Computed properties of Hf3GaC (Cmcm)

The starting structure is a calculated one, made by putting other elements into a structure from the Materials Project or the Crystallography Open Database and relaxing it with the learned potential PET-OMat.

PBEsol: plane-wave DFT (our DFT code), gave the structure
PET-OMat-S: machine-learned potential, relaxed for itself
r2SCAN: meta-GGA DFT (VASP), at the PBEsol geometry
HSE06: hybrid DFT (our DFT code), at the PBEsol geometry

Computing times, on virtual CPUs of a shared AMD EPYC server
Method | k-points | One run
PBEsol (our DFT code) | 10×10×4 | 62 s on 2 CPUs
r2SCAN (VASP) | 10×10×4 | not given
rMS-RPBEl (VASP) | 10×10×4 | not given
HSE06 (our DFT code) | 10×10×4 | 61 s on 16 CPUs
PET-OMat-S | n/a | under 1 s on 1 CPU
One run is the wall time to compute the 10-atom cell from scratch, at fixed geometry with those k-points, plus any analysis of its bands, orbitals and charges, which differs between methods.

The formation energy's elemental references include diamond-cubic C. HSE06 tends to make a metal's bands too wide and its moments too large, so a GGA is often nearer to measurement. The density of states is a broadened average over interpolated bands, and can be 20% or more from the value at the Fermi level itself.

The crystal is orthorhombic (Cmcm). Its primitive cell in extended XYZ format, in Å:
10
Lattice="1.6694 -5.629 0 1.6694 5.629 0 0 0 8.8403" pbc="T T T"
C 0 0 0
C 0 0 4.42
Ga 1.669 2.794 2.21
Ga 1.669 -2.794 6.63
Hf 1.669 -5.102 2.21
Hf 1.669 5.102 6.63
Hf 1.669 -1.456 0.401
Hf 1.669 1.456 8.44
Hf 1.669 1.456 4.821
Hf 1.669 -1.456 4.02

Property | Method and value
Formation energy (eV/atom) | PBEsol gives −0.729, PET-OMat-S gives −0.714
Bulk modulus (GPa) | PBEsol gives 156, PET-OMat-S gives 146
Density of states within 0.4 eV of E_F (states/eV per atom) | PBEsol gives 0.56, r2SCAN gives 0.49, HSE06 gives 0.40
Shear modulus (GPa) | PBEsol gives 105, PET-OMat-S gives 92

At 0 K, PBEsol finds no imaginary vibration at the zone centre.